Relaxed structures: SiAs2

One point defect at a time was put into a sheet of SiAs2: Si vacancy (site 1 of 2); Si vacancy (site 2 of 2); As vacancy (site 3 of 4). The perfect cell has 48 atoms. Its lattice was held, and the atoms relaxed.

A sheet of SiAs2, relaxed in HSE06:
48
Lattice="10.5559 7.2824 0 -10.5559 7.2824 0 0 0 19.2718" pbc="T T F"
As 2.698 3.641 6.664
As -7.858 7.282 6.664
As 2.698 7.282 6.664
As 2.698 10.924 6.664
As -0.453 1.821 7.608
As -6.511 5.462 7.64
As -0.453 5.462 7.608
As 4.045 5.462 7.64
As -6.511 9.103 7.64
As -0.453 9.103 7.608
As 4.045 9.103 7.64
As -0.453 12.744 7.608
Si 0.921 3.641 8.243
Si -9.635 7.282 8.243
Si 0.921 7.282 8.243
Si 0.921 10.924 8.243
As -3.501 3.641 8.828
As -3.501 7.282 8.828
As 7.055 7.282 8.828
As -3.501 10.924 8.828
Si -2.067 1.821 9.356
Si -2.067 5.462 9.356
Si -2.067 9.103 9.356
Si -2.067 12.744 9.356
Si -7.345 5.462 9.916
Si 3.211 5.462 9.916
Si -7.345 9.103 9.916
Si 3.211 9.103 9.916
As 1.777 3.641 10.444
As -8.779 7.282 10.444
As 1.777 7.282 10.444
As 1.777 10.924 10.444
Si -4.357 3.641 11.028
Si -4.357 7.282 11.028
Si 6.199 7.282 11.028
Si -4.357 10.924 11.028
As -1.233 1.821 11.631
As -1.233 5.462 11.631
As -1.233 9.103 11.631
As -1.233 12.744 11.631
As -5.731 5.462 11.664
As 4.825 5.462 11.664
As -5.731 9.103 11.664
As 4.825 9.103 11.664
As -2.58 3.641 12.608
As -2.58 7.282 12.608
As 7.976 7.282 12.608
As -2.58 10.924 12.608

A sheet of SiAs2, relaxed in PBEsol:
48
Lattice="10.1445 7.2771 0 -10.1445 7.2771 0 0 0 19.2718" pbc="T T F"
As 2.708 3.639 6.666
As -7.437 7.277 6.666
As 2.708 7.277 6.666
As 2.708 10.916 6.666
As -0.502 1.819 7.488
As -0.502 5.458 7.488
As -0.502 9.096 7.488
As -0.502 12.735 7.488
As -6.124 5.458 7.716
As 4.02 5.458 7.716
As -6.124 9.096 7.716
As 4.02 9.096 7.716
Si 0.864 3.639 8.165
Si -9.28 7.277 8.165
Si 0.864 7.277 8.165
Si 0.864 10.916 8.165
As -3.49 3.639 8.855
As -3.49 7.277 8.855
As 6.654 7.277 8.855
As -3.49 10.916 8.855
Si -2.021 1.819 9.323
Si -2.021 5.458 9.323
Si -2.021 9.096 9.323
Si -2.021 12.735 9.323
Si -7.094 5.458 9.949
Si 3.051 5.458 9.949
Si -7.094 9.096 9.949
Si 3.051 9.096 9.949
As 1.582 3.639 10.417
As -8.562 7.277 10.417
As 1.582 7.277 10.417
As 1.582 10.916 10.417
Si -4.208 3.639 11.106
Si -4.208 7.277 11.106
Si 5.937 7.277 11.106
Si -4.208 10.916 11.106
As -1.052 1.819 11.555
As -1.052 5.458 11.555
As -1.052 9.096 11.555
As -1.052 12.735 11.555
As -5.575 5.458 11.783
As 4.57 5.458 11.783
As -5.575 9.096 11.783
As 4.57 9.096 11.783
As -2.365 3.639 12.606
As -2.365 7.277 12.606
As 7.78 7.277 12.606
As -2.365 10.916 12.606

A sheet of SiAs2, relaxed in r2SCAN:
48
Lattice="10.5649 7.2954 0 -10.5649 7.2954 0 0 0 19.2718" pbc="T T F"
As 2.7 3.648 6.655
As -7.865 7.295 6.655
As 2.7 7.295 6.655
As 2.7 10.943 6.655
As -0.455 1.824 7.603
As -6.513 5.472 7.634
As -0.455 5.472 7.603
As 4.051 5.472 7.634
As -6.513 9.119 7.634
As -0.455 9.119 7.603
As 4.051 9.119 7.634
As -0.455 12.767 7.603
Si 0.918 3.648 8.235
Si -9.647 7.295 8.235
Si 0.918 7.295 8.235
Si 0.918 10.943 8.235
As -3.504 3.648 8.834
As -3.504 7.295 8.834
As 7.061 7.295 8.834
As -3.504 10.943 8.834
Si -2.067 1.824 9.354
Si -2.067 5.472 9.354
Si -2.067 9.119 9.354
Si -2.067 12.767 9.354
Si -7.349 5.472 9.918
Si 3.216 5.472 9.918
Si -7.349 9.119 9.918
Si 3.216 9.119 9.918
As 1.779 3.648 10.438
As -8.786 7.295 10.438
As 1.779 7.295 10.438
As 1.779 10.943 10.438
Si -4.364 3.648 11.037
Si -4.364 7.295 11.037
Si 6.201 7.295 11.037
Si -4.364 10.943 11.037
As -1.231 1.824 11.638
As -1.231 5.472 11.638
As -1.231 9.119 11.638
As -1.231 12.767 11.638
As -5.737 5.472 11.668
As 4.827 5.472 11.668
As -5.737 9.119 11.668
As 4.827 9.119 11.668
As -2.583 3.648 12.616
As -2.583 7.295 12.616
As 7.982 7.295 12.616
As -2.583 10.943 12.616

A neutral Si vacancy (site 1 of 2) in a sheet of SiAs2, 48-atom cell, relaxed in HSE06:
47
Lattice="10.5559 7.2824 0 -10.5559 7.2824 0 0 0 19.2718" pbc="T T F"
As 2.656 3.686 6.63
As 2.669 7.282 6.638
As 2.656 10.879 6.63
As -7.873 7.282 6.964
As -6.415 5.321 7.572
As -0.492 5.464 7.612
As 4.036 5.481 7.598
As -0.492 9.101 7.612
As 4.036 9.084 7.598
As -6.415 9.243 7.572
As -0.16 1.627 7.988
As -0.16 12.938 7.988
Si 0.899 7.282 8.228
Si 0.914 3.68 8.267
Si 0.914 10.885 8.267
As -3.517 7.282 8.824
As -3.451 3.599 8.857
As 7.155 7.282 8.908
As -3.451 10.966 8.857
As -8.88 7.282 9.172
Si -2.083 5.465 9.378
Si -2.083 9.1 9.378
Si -1.985 1.822 9.483
Si -1.985 12.743 9.483
Si -7.351 5.373 9.774
Si -7.351 9.192 9.774
Si 3.237 5.485 9.889
Si 3.237 9.08 9.889
As 1.812 3.682 10.441
As 1.78 7.282 10.42
As 1.812 10.883 10.441
Si -4.397 3.646 11.029
Si -4.408 7.282 11.003
Si -4.397 10.919 11.029
Si 6.213 7.282 11.068
As -5.82 5.485 11.602
As -5.82 9.08 11.602
As -1.279 5.471 11.667
As 4.812 5.472 11.662
As -1.279 9.094 11.667
As 4.812 9.093 11.662
As -1.287 1.834 11.797
As -1.287 12.731 11.797
As -2.651 7.282 12.614
As -2.661 3.689 12.666
As 7.906 7.282 12.726
As -2.661 10.875 12.666

A neutral Si vacancy (site 1 of 2) in a sheet of SiAs2, 48-atom cell, relaxed in PBEsol:
47
Lattice="10.1445 7.2771 0 -10.1445 7.2771 0 0 0 19.2718" pbc="T T F"
As 2.675 3.688 6.642
As 2.68 7.277 6.648
As 2.675 10.866 6.642
As -7.525 7.277 7.003
As -0.54 5.458 7.485
As -0.54 9.096 7.485
As -6.039 5.33 7.663
As 4.015 5.481 7.686
As 4.015 9.073 7.686
As -6.039 9.224 7.663
As -0.199 1.612 7.861
As -0.199 12.942 7.861
Si 0.858 3.677 8.191
Si 0.838 7.277 8.152
Si 0.858 10.878 8.191
As -3.513 7.277 8.841
As -3.457 3.601 8.871
As 6.729 7.277 8.917
As -3.457 10.953 8.871
As -8.599 7.277 9.183
Si -2.042 5.46 9.328
Si -2.042 9.094 9.328
Si -1.961 1.82 9.426
Si -1.961 12.734 9.426
Si -7.088 5.368 9.821
Si -7.088 9.186 9.821
Si 3.074 5.48 9.933
Si 3.074 9.074 9.933
As 1.616 3.678 10.425
As 1.58 7.277 10.399
As 1.616 10.877 10.425
Si -4.248 3.641 11.105
Si -4.253 7.277 11.078
Si 5.937 7.277 11.139
Si -4.248 10.913 11.105
As -1.088 5.465 11.569
As -1.088 9.089 11.569
As -1.107 1.818 11.692
As -5.656 5.481 11.726
As -5.656 9.074 11.726
As -1.107 12.736 11.692
As 4.554 5.466 11.79
As 4.554 9.089 11.79
As -2.425 3.681 12.65
As -2.42 7.277 12.599
As -2.425 10.873 12.65
As 7.708 7.277 12.712

A neutral Si vacancy (site 1 of 2) in a sheet of SiAs2, 48-atom cell, relaxed in r2SCAN:
47
Lattice="10.5649 7.2954 0 -10.5649 7.2954 0 0 0 19.2718" pbc="T T F"
As 2.66 3.692 6.626
As 2.669 7.295 6.632
As 2.66 10.899 6.626
As -7.879 7.295 6.972
As -6.413 5.328 7.572
As -0.493 5.475 7.608
As 4.042 5.493 7.594
As -0.493 9.116 7.608
As 4.042 9.098 7.594
As -6.413 9.262 7.572
As -0.175 1.643 7.975
As -0.175 12.947 7.975
Si 0.894 7.295 8.222
Si 0.907 3.686 8.259
Si 0.907 10.905 8.259
As -3.522 7.295 8.832
As -3.462 3.61 8.864
As 7.153 7.295 8.907
As -3.462 10.981 8.864
As -8.88 7.295 9.191
Si -2.084 5.474 9.374
Si -2.084 9.117 9.374
Si -1.993 1.828 9.469
Si -1.993 12.763 9.469
Si -7.347 5.38 9.779
Si -7.347 9.211 9.779
Si 3.24 5.496 9.893
Si 3.24 9.094 9.893
As 1.816 3.687 10.434
As 1.78 7.295 10.417
As 1.816 10.904 10.434
Si -4.403 3.652 11.041
Si -4.415 7.295 11.014
Si -4.403 10.939 11.041
Si 6.212 7.295 11.071
As -5.824 5.494 11.613
As -5.824 9.096 11.613
As -1.274 5.481 11.67
As 4.814 5.482 11.668
As -1.274 9.11 11.67
As 4.814 9.108 11.668
As -1.282 1.835 11.787
As -1.282 12.756 11.787
As -2.65 7.295 12.622
As -2.655 3.691 12.671
As 7.918 7.295 12.723
As -2.655 10.899 12.671

A neutral Si vacancy (site 2 of 2) in a sheet of SiAs2, 48-atom cell, relaxed in HSE06:
47
Lattice="10.5559 7.2824 0 -10.5559 7.2824 0 0 0 19.2718" pbc="T T F"
As 2.609 3.307 6.598
As 2.739 7.189 6.586
As -7.947 7.617 6.598
As 2.739 11.017 6.586
As -0.397 9.103 7.542
As -0.556 1.821 7.603
As 4.018 5.228 7.559
As -0.41 5.423 7.564
As -6.538 5.695 7.559
As 4.074 9.103 7.553
As -0.41 12.783 7.564
Si 0.911 3.557 8.225
Si 0.966 7.255 8.166
Si -9.645 7.366 8.225
Si 0.966 10.951 8.166
As -3.548 3.665 8.786
As -3.473 7.308 8.807
As 7.008 7.259 8.786
As -3.473 10.898 8.807
Si -2.155 1.821 9.33
Si -2.06 5.452 9.299
Si -2.001 9.103 9.313
Si -2.06 12.754 9.299
As -7.063 9.103 9.738
Si 3.221 5.391 9.839
Si -7.335 5.533 9.839
Si 3.239 9.103 9.83
As 1.839 3.547 10.429
As 1.821 7.257 10.36
As -8.717 7.377 10.429
As 1.821 10.949 10.36
Si -4.377 3.663 10.99
Si -4.297 7.298 11.035
Si 6.179 7.26 10.99
Si -4.297 10.908 11.035
As -1.288 1.821 11.586
As -1.201 5.425 11.564
As 4.823 5.427 11.608
As -5.733 5.497 11.608
As -1.159 9.103 11.585
As 4.82 9.103 11.605
As -1.201 12.781 11.564
As -5.657 9.103 11.774
As -2.599 3.658 12.567
As -2.488 7.271 12.575
As 7.957 7.266 12.567
As -2.488 10.935 12.575

A neutral Si vacancy (site 2 of 2) in a sheet of SiAs2, 48-atom cell, relaxed in PBEsol:
47
Lattice="10.1445 7.2771 0 -10.1445 7.2771 0 0 0 19.2718" pbc="T T F"
As 2.64 3.231 6.649
As 2.775 7.168 6.615
As -7.505 7.685 6.649
As 2.775 11.025 6.615
As -0.442 5.416 7.433
As -0.424 9.096 7.422
As -0.442 12.777 7.433
As -0.621 1.819 7.481
As 4.005 5.205 7.672
As -6.139 5.711 7.672
As 4.063 9.096 7.657
Si 0.923 7.247 8.097
Si 0.923 10.946 8.097
Si 0.845 3.546 8.163
Si -9.299 7.369 8.163
As -3.573 3.676 8.801
As 6.572 7.239 8.801
As -3.453 7.316 8.82
As -3.453 10.877 8.82
Si -2.023 5.45 9.234
Si -2.023 12.743 9.234
Si -2.152 1.819 9.272
Si -1.934 9.096 9.272
As -6.813 9.096 9.772
Si 3.052 5.38 9.896
Si -7.093 5.536 9.896
Si 3.075 9.096 9.885
As 1.626 3.542 10.429
As 1.622 7.25 10.351
As -8.519 7.373 10.429
As 1.622 10.942 10.351
Si -4.238 3.668 11.066
Si 5.907 7.248 11.066
Si -4.133 7.291 11.1
Si -4.133 10.902 11.1
As -1.018 5.411 11.448
As -1.018 12.782 11.448
As -1.132 1.819 11.473
As -0.962 9.096 11.5
As 4.571 5.411 11.739
As -5.573 5.505 11.739
As 4.568 9.096 11.736
As -5.477 9.096 11.873
As -2.383 3.659 12.547
As 7.762 7.257 12.547
As -2.253 7.257 12.555
As -2.253 10.936 12.555

A neutral Si vacancy (site 2 of 2) in a sheet of SiAs2, 48-atom cell, relaxed in r2SCAN:
47
Lattice="10.5649 7.2954 0 -10.5649 7.2954 0 0 0 19.2718" pbc="T T F"
As 2.606 3.424 6.57
As 2.726 7.229 6.574
As -7.959 7.519 6.57
As 2.726 11.01 6.574
As 4.019 5.285 7.547
As -6.546 5.658 7.547
As -0.412 9.119 7.545
As -0.532 1.824 7.59
As -0.423 5.442 7.562
As 4.075 9.119 7.551
As -0.423 12.796 7.562
Si 0.916 3.582 8.205
Si 0.955 7.273 8.163
Si -9.648 7.361 8.205
Si 0.955 10.965 8.163
As -3.536 3.666 8.792
As -3.48 7.32 8.821
As 7.028 7.277 8.792
As -3.48 10.919 8.821
Si -2.13 1.824 9.323
Si -2.061 5.465 9.305
Si -2.008 9.119 9.322
Si -2.061 12.774 9.305
As -7.064 9.119 9.717
Si 3.229 5.415 9.841
Si -7.336 5.528 9.841
Si 3.241 9.119 9.837
As 1.848 3.563 10.411
As 1.818 7.274 10.36
As -8.717 7.38 10.411
As 1.818 10.965 10.36
Si -4.376 3.664 10.997
Si -4.308 7.308 11.049
Si 6.189 7.279 10.997
Si -4.308 10.93 11.049
As -1.269 1.824 11.593
As -1.199 5.438 11.578
As 4.829 5.447 11.612
As -5.736 5.496 11.612
As -1.163 9.119 11.601
As 4.825 9.119 11.611
As -1.199 12.801 11.578
As -5.671 9.119 11.769
As -2.594 3.658 12.576
As -2.496 7.283 12.593
As 7.971 7.285 12.576
As -2.496 10.956 12.593

A neutral As vacancy (site 3 of 4) in a sheet of SiAs2, 48-atom cell, spin-polarized, relaxed in HSE06:
47
Lattice="10.5559 7.2824 0 -10.5559 7.2824 0 0 0 19.2718" pbc="T T F"
As 2.649 3.634 6.703
As 2.746 7.282 6.691
As 2.649 10.931 6.703
As -0.294 1.742 7.611
As -0.454 5.474 7.597
As -0.454 9.091 7.597
As -0.294 12.823 7.611
As 4.068 5.426 7.683
As -7.028 5.746 7.667
As -7.028 8.818 7.667
As 4.068 9.138 7.683
Si 0.94 7.282 8.242
Si 0.899 3.663 8.281
Si -9.296 7.282 8.326
Si 0.899 10.901 8.281
As -3.446 3.62 8.771
As -3.532 7.282 8.787
As 7.09 7.282 8.792
As -3.446 10.944 8.771
Si -1.992 1.791 9.302
Si -2.077 5.481 9.325
Si -2.077 9.084 9.325
Si -1.992 12.774 9.302
Si 3.213 5.455 9.941
Si 3.213 9.11 9.941
Si -7.428 5.466 10.019
Si -7.428 9.099 10.019
As 1.729 3.676 10.5
As 1.782 7.282 10.452
As 1.729 10.889 10.5
As -8.823 7.282 10.663
Si -4.319 3.616 10.972
Si -4.37 7.282 10.989
Si 6.231 7.282 10.996
Si -4.319 10.949 10.972
As -1.197 1.822 11.596
As -5.692 5.427 11.631
As -1.242 5.479 11.597
As -5.692 9.137 11.631
As -1.242 9.086 11.597
As -1.197 12.743 11.596
As 4.863 5.465 11.656
As 4.863 9.1 11.656
As -2.561 3.634 12.564
As -2.605 7.282 12.577
As 8.014 7.282 12.571
As -2.561 10.93 12.564

A neutral As vacancy (site 3 of 4) in a sheet of SiAs2, 48-atom cell, spin-polarized, relaxed in PBEsol:
47
Lattice="10.1445 7.2771 0 -10.1445 7.2771 0 0 0 19.2718" pbc="T T F"
As 2.688 3.616 6.726
As 2.778 7.277 6.713
As 2.688 10.938 6.726
As -0.32 1.723 7.492
As -0.484 5.469 7.478
As -0.484 9.085 7.478
As -0.32 12.831 7.492
As 4.046 5.422 7.787
As -6.638 5.751 7.752
As -6.638 8.803 7.752
As 4.046 9.133 7.787
Si 0.849 3.651 8.209
Si 0.898 7.277 8.174
Si 0.849 10.903 8.209
Si -8.874 7.277 8.252
As -3.459 3.639 8.782
As -3.53 7.277 8.804
As 6.662 7.277 8.803
As -3.459 10.915 8.782
Si -1.971 1.799 9.221
Si -1.971 12.755 9.221
Si -2.032 5.487 9.28
Si -2.032 9.068 9.28
Si 3.049 5.449 9.997
Si 3.049 9.105 9.997
Si -7.172 5.461 10.072
Si -7.172 9.093 10.072
As 1.588 7.277 10.441
As 1.531 3.668 10.484
As 1.531 10.886 10.484
As -8.617 7.277 10.64
Si -4.171 3.619 11.046
Si -4.171 10.935 11.046
Si -4.224 7.277 11.063
Si 5.966 7.277 11.068
As -1.036 1.821 11.47
As -1.067 5.477 11.51
As -1.067 9.077 11.51
As -1.036 12.733 11.47
As -5.525 5.424 11.777
As 4.619 5.458 11.786
As -5.525 9.13 11.777
As 4.619 9.096 11.786
As 7.826 7.277 12.549
As -2.341 3.63 12.551
As -2.394 7.277 12.572
As -2.341 10.924 12.551

A neutral As vacancy (site 3 of 4) in a sheet of SiAs2, 48-atom cell, spin-polarized, relaxed in r2SCAN:
47
Lattice="10.5649 7.2954 0 -10.5649 7.2954 0 0 0 19.2718" pbc="T T F"
As 2.658 3.636 6.697
As 2.748 7.295 6.682
As 2.658 10.954 6.697
As -0.299 1.748 7.606
As -0.454 5.483 7.592
As -0.454 9.108 7.592
As -0.299 12.843 7.606
As 4.074 5.439 7.679
As -7.008 5.747 7.666
As -7.008 8.844 7.666
As 4.074 9.152 7.679
Si 0.937 7.295 8.233
Si 0.898 3.669 8.27
Si -9.306 7.295 8.314
Si 0.898 10.922 8.27
As -3.455 3.631 8.777
As -3.535 7.295 8.792
As 7.094 7.295 8.798
As -3.455 10.96 8.777
Si -1.997 1.797 9.299
Si -2.076 5.49 9.322
Si -2.076 9.1 9.322
Si -1.997 12.794 9.299
Si 3.216 5.465 9.944
Si 3.216 9.126 9.944
Si -7.431 5.476 10.017
Si -7.431 9.115 10.017
As 1.783 7.295 10.447
As 1.732 3.681 10.493
As 1.732 10.91 10.493
As -8.829 7.295 10.655
Si -4.329 3.624 10.983
Si -4.377 7.295 10.997
Si 6.23 7.295 11.005
Si -4.329 10.967 10.983
As -1.199 1.825 11.601
As -5.701 5.44 11.637
As -1.24 5.487 11.602
As -1.24 9.103 11.602
As -5.701 9.151 11.637
As -1.199 12.765 11.601
As 4.863 5.475 11.661
As 4.863 9.116 11.661
As -2.566 3.642 12.573
As -2.607 7.295 12.585
As 8.017 7.295 12.579
As -2.566 10.949 12.573
